Mg2LaAg (F-43m)

The starting structure is a calculated one from the Alexandria database (agm003188272).

Structure relaxed by r2SCAN in our DFT code. Relaxed separately: the hybrid HSE06 (our DFT code).

Computing times, on virtual CPUs of a shared AMD EPYC server
Method | k-points | One run
r2SCAN (our DFT code) | 9×9×9 | 27 s on 1 CPU
MS2 (GPAW) | 9×9×9 | not given
HSE06 (our DFT code) | 7×7×7 | 44 s on 4 CPUs
One run is the wall time to compute the 4-atom cell from scratch, at fixed geometry with those k-points, plus any analysis of its bands, orbitals and charges, which differs between methods.

The plasma energy is the unscreened one, from the bands' slopes on the Fermi surface, which was sampled on a fine grid of its own, and not on the k-mesh. It is not the plasmon's energy, which is shifted by transitions between bands. Among metals that have been measured, Drude fits to optical data mostly come within 10% of such values for simple and noble metals. They are up to about 40% lower for transition metals and their compounds, and lower still for strongly correlated ones. The resistivity is only the part that phonons cause in a perfect, ordered crystal, by the Boltzmann equation with harmonic phonons and no thermal expansion. In tests, half of 74 compounds measured 1.1 to 2 times r2SCAN's value, or 1.2 to 2.1 times PBEsol's, in part from their defects. A quarter measured more, carbides often several times as much, and a few about a third less than was computed. HSE06 tends to make a metal's bands too wide and its moments too large, so a GGA is often nearer to measurement.

Property | r2SCAN | HSE06
Formation energy (eV/atom) | −0.192 | −0.227
Volume per atom (Å³) | 24.54 | 24.74
Resistivity from phonons at 300 K (mean over directions), in μΩ cm | 45.9 | n/a
Drude plasma energy (mean over directions), in eV | 2.39 | n/a

It has no band gap in r2SCAN, and the states at the Fermi level are mainly La d and Mg p. It has none in HSE06 either. With a finer grid through the Fermi surface, r2SCAN gives a Drude plasma energy (mean over directions) of 2.32 eV.

At 0 K, r2SCAN finds no imaginary vibration in a supercell of 32 atoms.

The crystal is cubic (F-43m). Its primitive cell in POSCAR format:
Mg2LaAg
1.0
0 3.6614 3.6614
3.6614 0 3.6614
3.6614 3.6614 0
Mg Ag La
2 1 1
Direct
0.5 0.5 0.5
0.75 0.75 0.75
0.25 0.25 0.25
0 0 0